Computed properties of RuCu2Al2 (Cm)

This crystal was built from AgCu2Al2 (Cm; itself made from Cu by substitution) by replacing Ag by Ru.

Structure relaxed by r2SCAN in a DFT program. Relaxed separately: the hybrid HSE06.

Computing times, on virtual CPUs of a shared AMD EPYC server
Method | k-points | One run
r2SCAN | 12×12×8 | 2.5 min on 1 CPU
r2SCAN+rVV10+SOC | 12×12×8 | 2.7 min on 2 CPUs
HSE06 | 10×10×7 | 90 s on 4 CPUs
One run is the wall time to compute the 5-atom cell from scratch, at fixed geometry with those k-points, plus any analysis of its bands, orbitals and charges, which differs between methods.

The plasma energy is the unscreened one, from the bands' slopes on the Fermi surface, which was sampled on a fine grid of its own, and not on the k-mesh. It is not the plasmon's energy, which is shifted by transitions between bands. Among metals that have been measured, Drude fits to optical data mostly come within 10% of such values for simple and noble metals. They are up to about 40% lower for transition metals and their compounds, and lower still for strongly correlated ones. The mean over directions is a root mean square. The resistivity is only the part that phonons cause in a perfect, ordered crystal, by the Boltzmann equation with harmonic phonons and no thermal expansion. In tests, half of 74 compounds measured 1.1 to 2 times r2SCAN's value, or 1.2 to 2.1 times PBEsol's, in part from their defects. A quarter measured more, carbides often several times as much, and a few about a third less than was computed. The mean over directions is the inverse of the mean conductivity, and is near a polycrystal's value. HSE06 tends to make a metal's bands too wide and its moments too large, so a GGA is often nearer to measurement.

The crystal is monoclinic (Cm). Its primitive cell in POSCAR format:
RuCu2Al2
1.0
4.4557 -1.6242 -0.0441
4.4557 1.6242 -0.0441
-4.5018 0 4.5243
Al Cu Ru
2 2 1
Direct
0.8001 0.8001 0.2336
0.2098 0.2098 0.7879
0.0032 0.0032 0.9845
0.413 0.413 0.6241
0.5739 0.5739 0.3698

Property | r2SCAN | HSE06
Formation energy (eV/atom) | −0.315 | −0.362
Volume per atom (Å³) | 12.97 | 13.12
Resistivity from phonons at 300 K (mean over directions), in μΩ cm | 32.2 | n/a
Drude plasma energy (mean over directions), in eV | 3.29 | n/a

It has no band gap in r2SCAN. It has none in HSE06 either. The machine-learned potential MACE-MPA-0 has no result, as it relaxes the parent to another structure.

At 0 K, r2SCAN finds no imaginary vibration in a supercell of 160 atoms.